AuGaAl (P4mm)

The starting structure is that of CuGa2 (P4/mmm), with Cu replaced by Au and half of the Ga replaced by Al in one ordered arrangement.

VASP relaxed the cell in PBEsol, with PBE PAW potentials (Al, Ga_d, Au), a 450 eV cutoff, Gaussian smearing of 0.1 eV. A copy was also relaxed with the machine-learned potential MACE-MPA-0.

Computing times, on virtual CPUs of a shared Intel Xeon server
Method | k-points | One run
PBEsol (VASP) | 13×13×7 | 25 s on 1 CPU
r2SCAN (VASP) | 13×13×7 | 89 s on 1 CPU
MACE-MPA-0 | n/a | under 1 s on 1 CPU
One run is the wall time to compute the 3-atom cell from scratch, at fixed geometry with those k-points, plus any analysis of its bands, orbitals and charges, which differs between methods.

The Fermi velocity is from interpolated bands, which at times puts it 10 to 20% too low. The density of states is a broadened average over interpolated bands, and can be 20% or more from the value at the Fermi level itself.

Formation energy (eV/atom): PBEsol gives −0.189, MACE-MPA-0 gives −0.156
Volume per atom (Å³): PBEsol gives 17.91, MACE-MPA-0 gives 18.71
Bulk modulus (GPa): PBEsol gives 95, MACE-MPA-0 gives 69
Density of states at E_F (states/eV per atom): PBEsol gives 0.28
Shear modulus (GPa): PBEsol gives 28, MACE-MPA-0 gives 11
Debye temperature from elasticity (K): PBEsol gives 224, MACE-MPA-0 gives 142
Highest phonon at Γ (cm⁻¹): PBEsol gives 345, MACE-MPA-0 gives 297
Mean Fermi velocity (10⁵ m/s): PBEsol gives 9.2

It has no band gap in PBEsol.

At 0 K, PBEsol finds no imaginary vibration at the zone centre, though MACE-MPA-0 finds a vibration that is very soft or unstable.

The crystal is tetragonal (P4mm). Its primitive cell in POSCAR format:
AuGaAl
1.0
3.0489 0 0
0 3.0489 0
0 0 5.7794
Al Ga Au
1 1 1
Direct
0.5 0.5 0.7214
0.5 0.5 0.2895
0 0 0.9891